Relaxed structures: Ti3NiSi4

In Ti3NiSi4, every Ti atom was replaced by Zr or Ta. Each began in the structure of Ti3NiSi4, and the atoms and the lattice relaxed within its symmetry.

Ti3NiSi4 (Pm), relaxed in AM05 (SIESTA):
{"group": "Pm", "cell": {"a": 4.954, "b": 3.932, "c": 5.777, "beta": 104.08}, "sites": [["Ni", "1a", 0.9699, 0, 0.0914], ["Si", "1a", 0.067, 0, 0.5267], ["Si", "1a", 0.4517, 0, 0.1097], ["Si", "1b", 0.729, 0.5, 0.0008], ["Si", "1b", 0.7617, 0.5, 0.4435], ["Ti", "1a", 0.5987, 0, 0.6815], ["Ti", "1b", 0.1787, 0.5, 0.8253], ["Ti", "1b", 0.2433, 0.5, 0.3209]]}

Zr3NiSi4 (Pm), relaxed in AM05 (SIESTA):
{"group": "Pm", "cell": {"a": 5.14, "b": 3.807, "c": 6.706, "beta": 100.76}, "sites": [["Ni", "1a", 0.9615, 0, 0.0911], ["Si", "1a", 0.0788, 0, 0.523], ["Si", "1a", 0.4238, 0, 0.0679], ["Si", "1b", 0.7152, 0.5, 0.0276], ["Si", "1b", 0.7862, 0.5, 0.4502], ["Zr", "1a", 0.6124, 0, 0.7045], ["Zr", "1b", 0.1471, 0.5, 0.822], ["Zr", "1b", 0.275, 0.5, 0.3138]]}

Ta3NiSi4 (Pm), relaxed in AM05 (SIESTA):
{"group": "Pm", "cell": {"a": 4.901, "b": 3.758, "c": 6.301, "beta": 100.45}, "sites": [["Ni", "1a", 0.9598, 0, 0.0882], ["Si", "1a", 0.0761, 0, 0.5282], ["Si", "1a", 0.4295, 0, 0.0806], ["Si", "1b", 0.7161, 0.5, 0.0118], ["Si", "1b", 0.7782, 0.5, 0.4453], ["Ta", "1a", 0.61, 0, 0.6985], ["Ta", "1b", 0.1567, 0.5, 0.8223], ["Ta", "1b", 0.2736, 0.5, 0.3251]]}

Zr3NiSi4 (Pm), held on the lattice of Ti3NiSi4, relaxed in PBEsol (VASP):
{"group": "Pm", "cell": {"a": 4.94, "b": 3.869, "c": 5.907, "beta": 103.06}, "sites": [["Ni", "1a", 0.9608, 0, 0.0966], ["Si", "1a", 0.0589, 0, 0.5187], ["Si", "1a", 0.4617, 0, 0.1047], ["Si", "1b", 0.7182, 0.5, 0.0169], ["Si", "1b", 0.7749, 0.5, 0.4374], ["Zr", "1a", 0.603, 0, 0.6842], ["Zr", "1b", 0.1663, 0.5, 0.8244], ["Zr", "1b", 0.2563, 0.5, 0.3172]]}

Zr3NiSi4 (Pm), held on the lattice of Ti3NiSi4, relaxed in AM05 (SIESTA):
{"group": "Pm", "cell": {"a": 4.953, "b": 3.931, "c": 5.778, "beta": 104.06}, "sites": [["Ni", "1a", 0.9658, 0, 0.0928], ["Si", "1a", 0.052, 0, 0.5172], ["Si", "1a", 0.4742, 0, 0.1208], ["Si", "1b", 0.7216, 0.5, 0.013], ["Si", "1b", 0.7681, 0.5, 0.4351], ["Zr", "1a", 0.5996, 0, 0.6792], ["Zr", "1b", 0.1708, 0.5, 0.8237], ["Zr", "1b", 0.2479, 0.5, 0.3182]]}
